YNb2B6 (P6/mmm)

The starting structure is a calculated one from the Alexandria database (agm005599701).

How was it computed?
Structure relaxed by r2SCAN in our DFT code. Also run on that structure: RPA@r2SCAN (VASP). Relaxed separately: PBEsol (our DFT code).

Computing times, on virtual CPUs of a shared AMD EPYC server
Method | k-points | One run
r2SCAN (our DFT code) | 7×7×9 | 22 s on 1 CPU
PBEsol (our DFT code) | 7×7×9 | 14 s on 1 CPU
r2SCAN+SOC (our DFT code) | 7×7×9 | 45 s on 1 CPU
mBEEF (VASP) | 7×7×9 | not given
HSE06 (our DFT code) | 7×7×9 | 41 s on 4 CPUs
HISS (our DFT code) | 7×7×9 | 30 s on 4 CPUs
RPA@r2SCAN (VASP) | n/a | not given
PBEsol+DMFT (w2dynamics) | 16×12×12 | not given
One run is the wall time to compute the 9-atom cell from scratch, at fixed geometry with those k-points, plus any analysis of its bands, orbitals and charges, which differs between methods. The RPA's time for a cell covers about twenty starts of its program, on the primitive cell and several k-meshes, which count as one run. DMFT's k-points and times are for primitive cells, which can have fewer atoms, and one run covers its bands and all the iterations of its loop.

The RPA's numerical error is about 5 meV per atom in a crystal with a clear gap and 15 in one without, or at times three times that, so it doesn't resolve smaller differences. The resistivity is only the part that phonons cause in a perfect, ordered crystal, by the Boltzmann equation with harmonic phonons and no thermal expansion. In tests, half of 74 compounds measured 1.1 to 2 times r2SCAN's value, or 1.2 to 2.1 times PBEsol's, in part from their defects. A quarter measured more, carbides often several times as much, and a few about a third less than was computed. The mean over directions is the inverse of the mean conductivity, and is near a polycrystal's value.

Where are the atoms?
The crystal is hexagonal (P6/mmm). Its primitive cell in extended XYZ format, in Å:
9
Lattice="5.457 0 0 -2.7285 4.7259 0 0 0 3.4919" pbc="T T T"
B 1.852 0 1.746
B 3.605 0 1.746
B 0.926 1.604 1.746
B 1.803 3.122 1.746
B -0.926 1.604 1.746
B -1.803 3.122 1.746
Y 0 0 0
Nb 0 3.151 0
Nb 2.728 1.575 0

What does the calculation predict?
Property | r2SCAN | PBEsol | RPA@r2SCAN
Formation energy (eV/atom) | −0.740 | −0.768 | −0.741
Volume per atom (Å³) | 10.01 | 9.81 | n/a
Resistivity from phonons at 300 K (mean over directions), in μΩ cm | 11.4 | 9.2 | n/a
Bulk modulus (GPa) | n/a | 255 | n/a

It has no band gap in r2SCAN, and the states at the Fermi level are mainly Nb d. It has none in HSE06 or HISS either. Dynamical mean-field theory (PBEsol+DMFT in w2dynamics; U = 3 eV and J = 0.48 eV on Nb d) describes the paramagnet at 600 K. Such results depend on U and J. The paramagnet is a Fermi liquid. It has a mass enhancement of 1.1 and no large unscreened d moment.

What is known of its stability?
At 0 K, r2SCAN finds no imaginary vibration in a supercell of 144 atoms.